Orthorhombic CdHg3SeTe3 from first principles

CdHg3SeTe3 was modelled from CdZn3SeTe3 (Pmm2; itself made from ZnTe by substitution) by replacing Zn by Hg.

Method
The geometry is from PBEsol (VASP, 450 eV cutoff) under symmetry constraints. Values from the machine-learned potential MACE-MPA-0 follow a separate relaxation.

Computing times, on virtual CPUs of a shared server
Method | k-points | One run
PBEsol (VASP) | 6×3×4 | 2.1 min on 1 CPU
r2SCAN (VASP) | 6×3×4 | 10 min on 2 CPUs
MACE-MPA-0 | n/a | under 1 s on 1 CPU
One run is the wall time to compute the 8-atom cell from scratch, at fixed geometry with those k-points, plus any analysis of its bands, orbitals and charges, which differs between methods.

Structure
The crystal is orthorhombic (Pmm2). Its primitive cell in POSCAR format:
CdHg3SeTe3
1.0
4.5386 0 0
0 9.0825 0
0 0 6.4014
Hg Se Cd Te
3 1 1 3
Direct
0 0 0.4883
0.5 0.2586 0.9923
0.5 0.7414 0.9923
0.5 0.5 0.7485
0 0.5 0.528
0.5 0 0.7486
0 0.2587 0.251
0 0.7413 0.251

Cd has 2 Se at 2.67 and 2 Te at 2.82 Å.

Properties
Property | PBEsol | MACE-MPA-0
Formation energy (eV/atom) | −0.223 | −0.279
Volume per atom (Å³) | 32.98 | 35.33
Bulk modulus (GPa) | 44 | 36
Highest TO phonon at Γ (cm⁻¹) | 167 | 141

It has no band gap in PBEsol. The force field Stillinger-Weber disagrees on the highest TO phonon at Γ, giving 228 cm⁻¹.

Stability
At 0 K, PBEsol finds no imaginary vibration at the zone centre.